Relaxed structures: Sc3Si5

One point defect at a time was put into Sc3Si5: Si vacancy (8-fold site); Sc vacancy (8-fold site); Sc vacancy (10-fold site). The perfect cell has 32 atoms. Its lattice was held, and the atoms relaxed.

Sc3Si5 (P1), relaxed in r2SCAN:
32
Lattice="-2.6637 0 -6.3795 2.6637 -7.998 0 -7.991 0 6.3795" pbc="T T T"
Sc -2.664 0 -6.378
Si -2.662 -2.632 -5.27
Si -4.287 -1.073 -4.421
Si -1.332 -3.999 -3.85
Sc -3.996 -3.999 -3.191
Sc -1.26 -6.704 -3.117
Sc -1.403 -1.294 -3.118
Si -3.996 -6.63 -2.079
Si 1.331 -6.63 -2.079
Si -3.994 -1.368 -2.08
Si -2.373 -5.073 -1.23
Si -5.619 -2.926 -1.232
Si -0.292 -2.926 -1.232
Si -7.991 0 -0.661
Si -2.663 0 -0.661
Sc -5.327 0 0.001
Sc -5.256 -5.293 0.073
Sc 0.072 -5.293 0.073
Sc -8.062 -2.706 0.072
Sc -2.735 -2.706 0.072
Si -7.992 -5.368 1.111
Si -2.665 -5.368 1.111
Si -5.326 -2.632 1.11
Si -6.37 -6.923 1.96
Si -1.042 -6.923 1.96
Si -6.951 -1.073 1.958
Si -3.995 -3.999 2.53
Sc -6.659 -3.999 3.189
Sc -3.924 -6.704 3.262
Sc -4.066 -1.294 3.262
Si -6.658 -1.368 4.3
Si -5.037 -5.073 5.15

Sc3Si5 (P1), relaxed in PBEsol:
32
Lattice="-2.6363 0 -6.3133 2.6363 -7.9224 0 -7.9088 0 6.3133" pbc="T T T"
Sc -2.636 0 -6.311
Si -2.651 -2.607 -5.214
Si -4.284 -1.03 -4.403
Si -1.318 -3.961 -3.764
Sc -3.954 -3.962 -3.157
Sc -1.229 -6.645 -3.083
Sc -1.407 -1.277 -3.084
Si -3.94 -6.568 -2.056
Si -3.968 -1.355 -2.057
Si -2.308 -4.993 -1.244
Si -5.602 -2.93 -1.246
Si -0.329 -2.93 -1.246
Si -7.909 0 -0.607
Si -2.636 0 -0.607
Sc -5.272 0 0.003
Sc -5.183 -5.238 0.075
Sc 0.089 -5.238 0.075
Sc -7.998 -2.685 0.074
Sc -2.725 -2.685 0.074
Si -7.894 -5.317 1.1
Si -2.622 -5.317 1.1
Si -5.287 -2.607 1.099
Si -6.263 -6.89 1.912
Si -0.99 -6.89 1.912
Si -6.92 -1.03 1.911
Si -3.954 -3.961 2.549
Sc -3.865 -6.645 3.23
Sc -6.591 -3.962 3.157
Sc -4.043 -1.277 3.229
Si -6.576 -6.568 4.257
Si -6.605 -1.355 4.256
Si -4.944 -4.993 5.069

A neutral Si vacancy (8-fold site) in Sc3Si5 (P1), 32-atom cell, relaxed in r2SCAN:
31
Lattice="-2.6637 0 -6.3795 2.6637 -7.998 0 -7.991 0 6.3795" pbc="T T T"
Si -2.623 -2.641 -5.284
Si -4.199 -1.182 -4.351
Si -1.32 -4 -3.845
Sc -1.26 -6.711 -3.159
Sc -3.985 -3.991 -3.21
Sc -1.4 -1.293 -3.151
Si -4 -6.649 -2.095
Si 1.283 -6.676 -1.999
Si -3.948 -1.315 -1.998
Si -5.6 -2.927 -1.254
Si -2.359 -5.115 -1.238
Si -0.308 -2.875 -1.234
Si -7.99 -0.001 -0.67
Sc -7.987 -7.979 0.018
Sc -8.048 -2.707 0.047
Sc -5.339 -0.016 -0.011
Sc -5.273 -5.299 0.059
Sc 0.08 -5.251 0.064
Sc -2.742 -2.743 0.077
Si -8.006 -5.362 1.094
Si -2.695 -5.361 1.099
Si -5.328 -2.628 1.102
Si -1.085 -6.88 1.946
Si -6.955 -1.061 1.936
Si -6.412 -6.868 2.02
Si -4.005 -4 2.545
Sc -3.929 -6.701 3.245
Sc -6.667 -4.008 3.185
Sc -4.061 -1.299 3.237
Si -6.649 -1.354 4.285
Si -5.046 -5.077 5.124

A neutral Si vacancy (8-fold site) in Sc3Si5 (P1), 32-atom cell, relaxed in PBEsol:
31
Lattice="-2.6363 0 -6.3133 2.6363 -7.9224 0 -7.9088 0 6.3133" pbc="T T T"
Sc -0.018 -7.909 -6.296
Si -2.616 -2.623 -5.233
Si -4.198 -1.144 -4.318
Si -1.307 -3.965 -3.758
Sc -3.944 -3.951 -3.172
Sc -1.224 -6.653 -3.12
Sc -1.408 -1.277 -3.122
Si -3.944 -6.588 -2.061
Si 1.284 -6.615 -1.986
Si -3.911 -1.299 -1.969
Si -2.293 -5.026 -1.253
Si -5.577 -2.918 -1.262
Si -0.35 -2.891 -1.255
Si -5.277 -7.921 -0.6
Sc -7.986 -2.687 0.048
Sc -5.272 -0.012 -0.006
Sc -5.196 -5.24 0.062
Sc 0.097 -5.21 0.063
Sc -2.732 -2.713 0.083
Si -7.909 -5.309 1.082
Si -2.644 -5.309 1.091
Si -5.292 -2.6 1.098
Si -1.022 -6.854 1.908
Si -6.934 -1.008 1.883
Si -6.302 -6.839 1.964
Si -3.961 -3.96 2.56
Sc -3.867 -6.642 3.211
Sc -6.598 -3.972 3.153
Sc -4.038 -1.281 3.215
Si -6.601 -1.337 4.244
Si -4.955 -5.004 5.041

A neutral Sc vacancy (8-fold site) in Sc3Si5 (P1), 32-atom cell, relaxed in r2SCAN:
31
Lattice="-2.6637 0 -6.3795 2.6637 -7.998 0 -7.991 0 6.3795" pbc="T T T"
Si -2.633 -2.585 -5.314
Si -4.219 -1.023 -4.493
Si -1.339 -3.994 -3.91
Sc -3.991 -4.017 -3.179
Sc -1.236 -6.708 -3.122
Sc -1.401 -1.291 -3.127
Si -4.041 -6.683 -2.069
Si -3.964 -1.347 -2.1
Si -0.291 -2.955 -1.253
Si -2.416 -5.133 -1.217
Si -5.589 -2.878 -1.217
Si -5.469 -7.921 -0.571
Si -2.532 -0.077 -0.625
Sc 0.053 -5.297 0.046
Sc -5.32 -0.01 -0.013
Sc -5.258 -5.263 0.093
Sc -8.039 -2.688 0.07
Sc -2.732 -2.741 0.074
Si -8.033 -5.394 1.067
Si -2.661 -5.383 1.124
Si -5.311 -2.634 1.122
Si -6.473 -6.939 1.935
Si -1.02 -6.938 1.954
Si -6.91 -1.096 2.003
Si -3.99 -4.006 2.547
Sc -6.666 -3.98 3.185
Sc -4.063 -1.3 3.25
Sc -3.953 -6.697 3.255
Si -6.599 -6.666 4.332
Si -6.72 -1.301 4.367
Si -5.037 -5.026 5.132

A neutral Sc vacancy (8-fold site) in Sc3Si5 (P1), 32-atom cell, relaxed in PBEsol:
31
Lattice="-2.6363 0 -6.3133 2.6363 -7.9224 0 -7.9088 0 6.3133" pbc="T T T"
Si -2.615 -2.57 -5.268
Si -4.195 -0.987 -4.474
Si -1.324 -3.961 -3.813
Sc -1.2 -6.648 -3.082
Sc -3.948 -3.972 -3.147
Sc -1.411 -1.28 -3.099
Si -3.932 -1.324 -2.064
Si -3.997 -6.62 -2.038
Si -0.354 -2.971 -1.284
Si -2.349 -5.049 -1.235
Si -5.571 -2.881 -1.232
Si -5.437 -7.851 -0.489
Si -2.483 -0.072 -0.544
Sc 0.067 -5.242 0.044
Sc -5.268 -0.005 -0.013
Sc -5.18 -5.205 0.093
Sc -7.972 -2.674 0.068
Sc -2.726 -2.72 0.078
Si -7.939 -5.345 1.05
Si -2.615 -5.328 1.113
Si -5.276 -2.604 1.113
Si -6.369 -6.913 1.873
Si -0.965 -6.902 1.908
Si -6.897 -1.044 1.944
Si -3.948 -3.962 2.569
Sc -6.598 -3.946 3.149
Sc -3.891 -6.636 3.212
Sc -4.043 -1.278 3.219
Si -6.502 -6.617 4.297
Si -6.678 -1.285 4.328
Si -4.925 -4.942 5.039

A neutral Sc vacancy (10-fold site) in Sc3Si5 (P1), 32-atom cell, relaxed in r2SCAN:
31
Lattice="-2.6637 0 -6.3795 2.6637 -7.998 0 -7.991 0 6.3795" pbc="T T T"
Sc -2.666 -0.01 -6.371
Si -2.671 -2.708 -5.294
Si -4.227 -1.118 -4.396
Si -1.321 -4.009 -3.839
Sc -3.993 -4.009 -3.178
Sc -1.265 -6.719 -3.104
Sc -1.386 -1.286 -3.125
Si -4.002 -6.63 -2.106
Si -3.952 -1.358 -2.062
Si 1.296 -6.566 -2.03
Si -2.345 -5.1 -1.203
Si -0.289 -3.084 -1.226
Si -5.6 -2.902 -1.23
Si -8.008 0 -0.691
Si -0.046 -7.895 -0.627
Sc -2.681 -7.977 -0.002
Sc -5.256 -5.294 0.072
Sc -8.063 -2.719 0.075
Sc -2.722 -2.7 0.064
Si -8.104 -5.386 1.055
Si -2.644 -5.34 1.106
Si -5.308 -2.638 1.107
Si -0.993 -6.828 1.904
Si -6.449 -6.855 2.006
Si -6.925 -1.099 1.972
Si -3.987 -4.006 2.536
Sc -3.933 -6.716 3.25
Sc -6.65 -3.998 3.159
Sc -4.059 -1.268 3.252
Si -6.697 -1.396 4.319
Si -5.011 -5.065 5.13

A neutral Sc vacancy (10-fold site) in Sc3Si5 (P1), 32-atom cell, relaxed in PBEsol:
31
Lattice="-2.6363 0 -6.3133 2.6363 -7.9224 0 -7.9088 0 6.3133" pbc="T T T"
Si -2.663 -2.688 -5.232
Si -4.232 -1.073 -4.382
Si -1.311 -3.977 -3.733
Sc -1.223 -6.664 -3.072
Sc -3.952 -3.966 -3.131
Sc -1.391 -1.274 -3.086
Si -3.942 -6.571 -2.093
Si 1.297 -6.493 -1.997
Si -3.927 -1.334 -2.034
Si -2.273 -5.037 -1.205
Si -0.309 -3.112 -1.231
Si -5.586 -2.899 -1.243
Si -7.921 0 -0.63
Si -0.036 -7.809 -0.548
Sc -2.652 -7.903 0.002
Sc 0 -0.021 0.004
Sc -5.18 -5.239 0.069
Sc -8 -2.699 0.075
Sc -2.713 -2.683 0.057
Si -8.035 -5.34 1.027
Si -2.6 -5.287 1.109
Si -5.272 -2.61 1.095
Si -0.91 -6.786 1.829
Si -6.907 -1.05 1.916
Si -6.356 -6.814 1.96
Si -3.946 -3.963 2.561
Sc -6.583 -3.966 3.11
Sc -3.878 -6.657 3.217
Sc -4.036 -1.248 3.215
Si -6.64 -1.389 4.27
Si -4.908 -4.969 5.035
